Trigonal HfNb2Si2C5 from first principles

The starting structure is that of SiC (R3m), with 2/5 of the Si replaced by Nb and 1/5 of the Si replaced by Hf in one ordered arrangement.

Structure relaxed by r2SCAN in our DFT code. Relaxed separately: the hybrid HSE06 (our DFT code), PBEsol (our DFT code) and the machine-learned potential PET-OMat-S.

Computing times, on virtual CPUs of a shared AMD EPYC server
Method | k-points | One run
r2SCAN (our DFT code) | 10×10×10 | 2.5 min on 1 CPU
PBEsol (our DFT code) | 10×10×10 | 75 s on 1 CPU
r2SCAN-L (VASP) | 10×10×10 | not given
r2SCAN+SOC (our DFT code) | 10×10×10 | 3 min on 2 CPUs
HSE06 (our DFT code) | 10×10×10 | 60 s on 16 CPUs
HISS (our DFT code) | 10×10×10 | 58 s on 16 CPUs
PET-OMat-S | n/a | under 1 s on 1 CPU
One run is the wall time to compute the 10-atom cell from scratch, at fixed geometry with those k-points, plus any analysis of its bands, orbitals and charges, which differs between methods.

The formation energy's elemental references include diamond-cubic C. HSE06 tends to make a metal's bands too wide and its moments too large, so a GGA is often nearer to measurement. The density of states is a broadened average over interpolated bands, and can be 20% or more from the value at the Fermi level itself.

Trigonal, R3m (No. 160, hexagonal axes), with a = 3.289 Å, c = 41.695 Å
C 3a (0, 0, 0.1311), 3a (0, 0, 0.4052), 3a (0, 0, 0.5932), 3a (0, 0, 0.8686), 3a (0, 0, 0.0011)
Si 3a (0, 0, 0.0846), 3a (0, 0, 0.5489)
Nb 3a (0, 0, 0.3524), 3a (0, 0, 0.8171)
Hf 3a (0, 0, 0.9477)

Formation energy (eV/atom): r2SCAN gives −0.056, HSE06 gives 0.031, PBEsol gives 0.072, PET-OMat-S gives 0.058
Volume per atom (Å³): r2SCAN gives 13.02, HSE06 gives 12.92, PBEsol gives 12.83, PET-OMat-S gives 13.21
Bulk modulus (GPa): PBEsol gives 190, PET-OMat-S gives 177
Density of states at E_F (states/eV per atom): r2SCAN gives 0.35, HSE06 gives 0.28, PBEsol gives 0.37
Shear modulus (GPa): PBEsol gives 37, PET-OMat-S gives 51
Highest phonon at Γ (cm⁻¹): r2SCAN gives 826, PBEsol gives 812, PET-OMat-S gives 806

It has no band gap in r2SCAN. It has none in HSE06 or HISS either.

At 0 K, r2SCAN finds no imaginary vibration at the zone centre.